Relaxed structures: HfTi2N3

The amount of Mo in HfTi2N3 was varied, by putting it in place of one Ti atom in cells of 24 and 12 atoms. In each cell the atoms and the lattice relaxed.

HfTi2N3 (P-3m1), relaxed in r2SCAN (VASP):
{"group": "P-3m1", "cell": {"a": 3.083, "c": 7.469}, "sites": [["Hf", "1a", 0, 0, 0], ["N", "1b", 0, 0, 0.5], ["N", "2d", "1/3", "2/3", 0.1742], ["Ti", "2d", "1/3", "2/3", 0.657]]}

Mo substituting for Ti in HfTi2N3 (P-3m1), 12.5% Mo, relaxed in r2SCAN (VASP):
{"group": "P3m1", "cell": {"a": 6.185, "c": 7.45}, "sites": [["Hf", "1b", "1/3", "2/3", 0.0044], ["Hf", "3d", 0.3311, 0.1656, 0.9969], ["Mo", "1a", 0, 0, 0.6647], ["N", "1a", 0, 0, 0.1735], ["N", "1b", "1/3", "2/3", 0.5003], ["N", "1c", "2/3", "1/3", 0.8258], ["N", "3d", 0.1721, 0.3443, 0.8282], ["N", "3d", 0.342, 0.171, 0.4969], ["N", "3d", 0.5005, 0.001, 0.1736], ["Ti", "1c", "2/3", "1/3", 0.3348], ["Ti", "3d", 0.0015, 0.5007, 0.6557], ["Ti", "3d", 0.1647, 0.3294, 0.3476]]}

Mo substituting for Ti in HfTi2N3 (P-3m1), 12.5% Mo, relaxed in PBEsol (VASP):
{"group": "P3m1", "cell": {"a": 6.132, "c": 7.413}, "sites": [["Hf", "1b", "1/3", "2/3", 0.0033], ["Hf", "3d", 0.3322, 0.1661, 0.9982], ["Mo", "1a", 0, 0, 0.6606], ["N", "1a", 0, 0, 0.1763], ["N", "1b", "1/3", "2/3", 0.5007], ["N", "1c", "2/3", "1/3", 0.8231], ["N", "3d", 0.1707, 0.3413, 0.8252], ["N", "3d", 0.3408, 0.1704, 0.4975], ["N", "3d", 0.5001, 0.0001, 0.1762], ["Ti", "1c", "2/3", "1/3", 0.3365], ["Ti", "3d", 0.0006, 0.5003, 0.6571], ["Ti", "3d", 0.1651, 0.3301, 0.3457]]}

Mo substituting for Ti in HfTi2N3 (P-3m1), 25% Mo, relaxed in r2SCAN (VASP):
12
Lattice="3.0893 0 0 -1.5446 2.6754 0 0 0 15.0005" pbc="T T T"
N 0 1.784 1.301
Ti 1.545 0.892 2.522
N 0 0 3.677
Mo 0 1.784 4.971
N 1.545 0.892 6.269
Hf 0 0 7.519
N 0 1.784 8.806
Ti 1.545 0.892 10.098
N 0 0 11.257
Ti 0 1.784 12.415
N 1.545 0.892 13.681
Hf 0 0 14.986

Mo substituting for Ti in HfTi2N3 (P-3m1), 25% Mo, relaxed in PBEsol (VASP):
12
Lattice="3.0656 0 0 -1.5328 2.6549 0 0 0 14.8946" pbc="T T T"
N 0 1.77 1.31
Ti 1.533 0.885 2.503
N 0 0 3.666
Mo 0 1.77 4.931
N 1.533 0.885 6.192
Hf 0 0 7.474
N 0 1.77 8.763
Ti 1.533 0.885 10.018
N 0 0 11.178
Ti 0 1.77 12.333
N 1.533 0.885 13.567
Hf 0 0 14.882
